Relaxed structures: Hf3ZrO8

Biaxial strain was applied to Hf3ZrO8 in the (001) plane. Positive strain is tensile. Indices refer to the conventional cell of the ordered crystal (Amm2). On the tetragonal axes of the simpler crystal in which Zr and Hf aren't told apart, (001) is of the type {001}. The atoms and the rest of the lattice relaxed, so that the only stress is the imposed one.

Hf3ZrO8 (Amm2), -0.75% biaxial strain in the (001) plane, relaxed in PBE (VASP):
{"group": "Amm2", "cell": {"a": 3.571, "b": 7.139, "c": 10.518}, "sites": [["Hf", "2b", 0.5, 0, 0.5007], ["Hf", "4d", 0, 0.2497, 0.25], ["O", "2a", 0, 0, 0.0993], ["O", "2a", 0, 0, 0.3475], ["O", "2a", 0, 0, 0.5972], ["O", "2a", 0, 0, 0.847], ["O", "4e", 0.5, 0.2476, 0.6527], ["O", "4e", 0.5, 0.2486, 0.4017], ["Zr", "2b", 0.5, 0, 0.9994]]}

Hf3ZrO8 (Amm2), +0.75% biaxial strain in the (001) plane, relaxed in PBE (VASP):
{"group": "Amm2", "cell": {"a": 3.625, "b": 7.246, "c": 10.453}, "sites": [["Hf", "2b", 0.5, 0, 0.5008], ["Hf", "4d", 0, 0.2497, 0.25], ["O", "2a", 0, 0, 0.0982], ["O", "2a", 0, 0, 0.3464], ["O", "2a", 0, 0, 0.5962], ["O", "2a", 0, 0, 0.846], ["O", "4e", 0.5, 0.2474, 0.6538], ["O", "4e", 0.5, 0.2485, 0.4028], ["Zr", "2b", 0.5, 0, 0.9993]]}

Hf3ZrO8 (Amm2), +1.5% biaxial strain in the (001) plane, relaxed in PBE (VASP):
{"group": "Amm2", "cell": {"a": 3.652, "b": 7.3, "c": 10.425}, "sites": [["Hf", "2b", 0.5, 0, 0.5008], ["Hf", "4d", 0, 0.2497, 0.25], ["O", "2a", 0, 0, 0.0975], ["O", "2a", 0, 0, 0.3457], ["O", "2a", 0, 0, 0.5956], ["O", "2a", 0, 0, 0.8454], ["O", "4e", 0.5, 0.2473, 0.6544], ["O", "4e", 0.5, 0.2484, 0.4035], ["Zr", "2b", 0.5, 0, 0.9993]]}

Hf3ZrO8 (Amm2), +1.5% biaxial strain in the (001) plane, other dimensions held, relaxed in PBE (VASP):
{"group": "Amm2", "cell": {"a": 3.652, "b": 7.3, "c": 10.484}, "sites": [["Hf", "2b", 0.5, 0, 0.5008], ["Hf", "4d", 0, 0.2497, 0.25], ["O", "2a", 0, 0, 0.0966], ["O", "2a", 0, 0, 0.3448], ["O", "2a", 0, 0, 0.5947], ["O", "2a", 0, 0, 0.8445], ["O", "4e", 0.5, 0.2473, 0.6553], ["O", "4e", 0.5, 0.2484, 0.4043], ["Zr", "2b", 0.5, 0, 0.9993]]}
